Relaxed structures: W3GeSi5

In W3GeSi5, one Si atom in 15 (next to 3 Ge, 2 Si and 5 W) was replaced by Al, Ga or In. All runs used one cell of 27 atoms, in which the atoms and the lattice relaxed.

Al substituting for Si (next to 3 Ge, 2 Si and 5 W) in W3GeSi5 (Fmm2), 1 in 15, relaxed in PBEsol:
{"group": "Fmm2", "cell": {"a": 13.668, "b": 13.67, "c": 7.913}, "sites": [["Al", "4a", 0, 0, 0.0015], ["Ge", "4a", 0, 0, 0.6716], ["Ge", "8d", 0.1658, 0, 0.1656], ["Si", "8c", 0, 0.1661, 0.1693], ["Si", "8c", 0, 0.1683, 0.499], ["Si", "8d", 0.1665, 0, 0.4987], ["Si", "16e", 0.1658, 0.1678, 0.9973], ["Si", "16e", 0.1671, 0.1666, 0.6676], ["W", "4a", 0, 0, 0.3387], ["W", "8c", 0, 0.1702, 0.8319], ["W", "8d", 0.1695, 0, 0.8295], ["W", "16e", 0.167, 0.1681, 0.3351]]}

Ga substituting for Si (next to 3 Ge, 2 Si and 5 W) in W3GeSi5 (Fmm2), 1 in 15, relaxed in PBEsol:
{"group": "Fmm2", "cell": {"a": 13.672, "b": 13.673, "c": 7.913}, "sites": [["Ga", "4a", 0, 0, 0.0016], ["Ge", "4a", 0, 0, 0.6701], ["Ge", "8c", 0, 0.1664, 0.1657], ["Si", "8c", 0, 0.1664, 0.4986], ["Si", "8d", 0.1665, 0, 0.1693], ["Si", "8d", 0.1683, 0, 0.4988], ["Si", "16e", 0.1666, 0.167, 0.6679], ["Si", "16e", 0.1679, 0.1659, 0.9973], ["W", "4a", 0, 0, 0.3389], ["W", "8c", 0, 0.1694, 0.83], ["W", "8d", 0.1701, 0, 0.8322], ["W", "16e", 0.168, 0.1669, 0.3349]]}

In substituting for Si (next to 3 Ge, 2 Si and 5 W) in W3GeSi5 (Fmm2), 1 in 15, relaxed in PBEsol:
{"group": "Fmm2", "cell": {"a": 13.743, "b": 13.749, "c": 7.969}, "sites": [["Ge", "4a", 0, 0, 0.6682], ["Ge", "8c", 0, 0.1691, 0.168], ["In", "4a", 0, 0, 0.0046], ["Si", "8c", 0, 0.1663, 0.4985], ["Si", "8d", 0.1682, 0, 0.4988], ["Si", "8d", 0.1693, 0, 0.1722], ["Si", "16e", 0.1669, 0.1673, 0.6673], ["Si", "16e", 0.168, 0.1659, 0.9963], ["W", "4a", 0, 0, 0.3453], ["W", "8c", 0, 0.1715, 0.8275], ["W", "8d", 0.1724, 0, 0.8293], ["W", "16e", 0.1682, 0.1671, 0.3347]]}
